Relaxed structures: Ag2F

In Ag2F, every Ag atom was replaced by Li, Na, In or Hg. Each began in the structure of Ag2F, and the atoms and the lattice relaxed within its symmetry.

Li2F (P-3m1), relaxed in PBEsol (VASP):
{"group": "P-3m1", "cell": {"a": 2.853, "c": 5.02}, "sites": [["F", "1a", 0, 0, 0], ["Li", "2d", "1/3", "2/3", 0.7679]]}

Na2F (P-3m1), relaxed in PBEsol (VASP):
{"group": "P-3m1", "cell": {"a": 3.387, "c": 5.885}, "sites": [["F", "1a", 0, 0, 0], ["Na", "2d", "1/3", "2/3", 0.772]]}

In2F (P-3m1), unstable to distortion according to a learned potential, relaxed in PBEsol (VASP):
{"group": "P-3m1", "cell": {"a": 3.223, "c": 6.682}, "sites": [["F", "1a", 0, 0, 0], ["In", "2d", "1/3", "2/3", 0.7178]]}

In2F (P-3m1), unstable to distortion according to a learned potential, relaxed in PBE (CP2K):
{"group": "P-3m1", "cell": {"a": 3.336, "c": 6.817}, "sites": [["F", "1a", 0, 0, 0], ["In", "2d", "1/3", "2/3", 0.72]]}

Hg2F (P-3m1), unstable to distortion according to a learned potential, relaxed in PBEsol (VASP) (doubtful):
{"group": "P-3m1", "cell": {"a": 2.985, "c": 7.111}, "sites": [["F", "1a", 0, 0, 0], ["Hg", "2d", "1/3", "2/3", 0.7258]]}

Hg2F (P-3m1), unstable to distortion according to a learned potential, relaxed in PBE (CP2K):
{"group": "P-3m1", "cell": {"a": 3.104, "c": 7.318}, "sites": [["F", "1a", 0, 0, 0], ["Hg", "2d", "1/3", "2/3", 0.7322]]}

Hg2F (P-3m1), held on the lattice of Ag2F, relaxed in PBEsol (VASP):
{"group": "P-3m1", "cell": {"a": 2.944, "c": 5.731}, "sites": [["F", "1a", 0, 0, 0], ["Hg", "2d", "1/3", "2/3", 0.6997]]}

Hg2F (P-3m1), held on the lattice of Ag2F, relaxed in PBE (CP2K):
{"group": "P-3m1", "cell": {"a": 3.044, "c": 5.778}, "sites": [["F", "1a", 0, 0, 0], ["Hg", "2d", "1/3", "2/3", 0.6999]]}
